Relaxed structures: TaMn2Ga

In TaMn2Ga, a fraction x of the Ta atoms was replaced by V. Every composition used one cell of 8 atoms with 2 of these sites, and the atoms and the lattice relaxed.

TaMn2Ga (P4/mmm), spin-polarized, relaxed in MS0 (VASP) (doubtful: it relaxed to a cell whose proportions differ from the given one's by over 8%):
{"group": "P4/mmm", "cell": {"a": 4.161, "c": 3.05}, "sites": [["Ga", "1c", 0.5, 0.5, 0], ["Mn", "2e", 0, 0.5, 0.5], ["Ta", "1a", 0, 0, 0]]}

TaMn2Ga (P4/mmm), spin-polarized, relaxed in r2SCAN+rVV10 (our DFT code):
{"group": "P4/mmm", "cell": {"a": 4.04, "c": 3.318}, "sites": [["Ga", "1c", 0.5, 0.5, 0], ["Mn", "2e", 0, 0.5, 0.5], ["Ta", "1a", 0, 0, 0]]}

TaMn2Ga (P4/mmm), spin-polarized, relaxed in HSE06 (our DFT code) (doubtful):
{"group": "P4/mmm", "cell": {"a": 4.266, "c": 3.526}, "sites": [["Ga", "1c", 0.5, 0.5, 0], ["Mn", "2e", 0, 0.5, 0.5], ["Ta", "1a", 0, 0, 0]]}

TaVMn4Ga2 (I4/mmm), spin-polarized, relaxed in PBEsol (our DFT code) (doubtful):
{"group": "I4/mmm", "cell": {"a": 5.691, "c": 6.165}, "sites": [["Ga", "4c", 0, 0.5, 0], ["Mn", "8f", 0.25, 0.25, 0.25], ["Ta", "2b", 0, 0, 0.5], ["V", "2a", 0, 0, 0]]}

TaVMn4Ga2 (I4/mmm), spin-polarized, relaxed in MS0 (VASP) (doubtful):
{"group": "I4/mmm", "cell": {"a": 5.774, "c": 6.1}, "sites": [["Ga", "4c", 0, 0.5, 0], ["Mn", "8f", 0.25, 0.25, 0.25], ["Ta", "2b", 0, 0, 0.5], ["V", "2a", 0, 0, 0]]}

TaVMn4Ga2 (I4/mmm), spin-polarized, relaxed in r2SCAN+rVV10 (our DFT code) (doubtful):
{"group": "I4/mmm", "cell": {"a": 5.957, "c": 6.295}, "sites": [["Ga", "4c", 0, 0.5, 0], ["Mn", "8f", 0.25, 0.25, 0.25], ["Ta", "2b", 0, 0, 0.5], ["V", "2a", 0, 0, 0]]}

VMn2Ga (P4/mmm), spin-polarized, relaxed in r2SCAN (our DFT code) (doubtful):
{"group": "P4/mmm", "cell": {"a": 4.236, "c": 3.088}, "sites": [["Ga", "1c", 0.5, 0.5, 0], ["Mn", "2e", 0, 0.5, 0.5], ["V", "1a", 0, 0, 0]]}

VMn2Ga (P4/mmm), spin-polarized, relaxed in PBEsol (our DFT code) (doubtful):
{"group": "P4/mmm", "cell": {"a": 3.958, "c": 3.027}, "sites": [["Ga", "1c", 0.5, 0.5, 0], ["Mn", "2e", 0, 0.5, 0.5], ["V", "1a", 0, 0, 0]]}
